LiCuSe (P-6m2)

LiCuSe was derived from KCuSe (P-6m2) by replacing K by Li.

Method
HSE06: hybrid DFT (VASP), gave the structure
r2SCAN: meta-GGA DFT (VASP), relaxed for itself
PBEsol+SOC: plane-wave DFT (VASP), at the HSE06 geometry
SevenNet-l3i5: machine-learned potential, relaxed for itself

Computing times, on virtual CPUs of a shared Intel Xeon server
Method | k-points | One run
HSE06 (VASP) | 7×7×6 | 6.6 min on 12 CPUs
r2SCAN (VASP) | 12×12×9 | 2.3 min on 1 CPU
PBEsol+SOC (VASP) | 12×12×9 | 4.2 min on 1 CPU
SevenNet-l3i5 | n/a | under 1 s on 1 CPU
One run is the wall time to compute the 3-atom cell from scratch, at fixed geometry with those k-points, plus any analysis of its bands, orbitals and charges, which differs between methods. Semilocal runs correct the energies, forces and stresses of HSE06 (VASP) for a coarse k-mesh, and a single run's time leaves them out.

The cell's proportions changed by 23% as it relaxed. A machine-learned potential finds that this structure, once disturbed, distorts and gains at least 86 meV per atom. The density of states is a broadened average over interpolated bands, and can be 20% or more from the value at the Fermi level itself.

Structure
The crystal is hexagonal (P-6m2). Its primitive cell in JSON:
{"lattice_angstrom": [[4.0458, 0.0, 0.0], [-2.0229, 3.5037, 0.0], [0.0, 0.0, 3.8499]], "species": ["Li", "Cu", "Se"], "fractional": [[0.0, 0.0, 0.0], [0.3333, 0.6667, 0.5], [0.6667, 0.3333, 0.5]]}

Properties
Property | Method and value
Band gap (eV) | HSE06 gives 0.96, r2SCAN gives 0.25, PBEsol+SOC gives 0.00
Formation energy (eV/atom) | HSE06 gives −0.714, r2SCAN gives −0.670, SevenNet-l3i5 gives −0.556
Volume per atom (Å³) | HSE06 gives 18.19, r2SCAN gives 17.93, SevenNet-l3i5 gives 17.85
Density of states at E_F (states/eV per atom) | PBEsol+SOC gives 0.03
Highest phonon at Γ (cm⁻¹) | SevenNet-l3i5 gives 239

In HSE06 the valence edge is mainly Se p and Cu d. Local-orbital vdW-DF in the program SIESTA disagrees on the volume per atom, giving 19.87 Å³.

Stability
At 0 K, PBEsol in the program VASP finds almost no stiffness against one strain.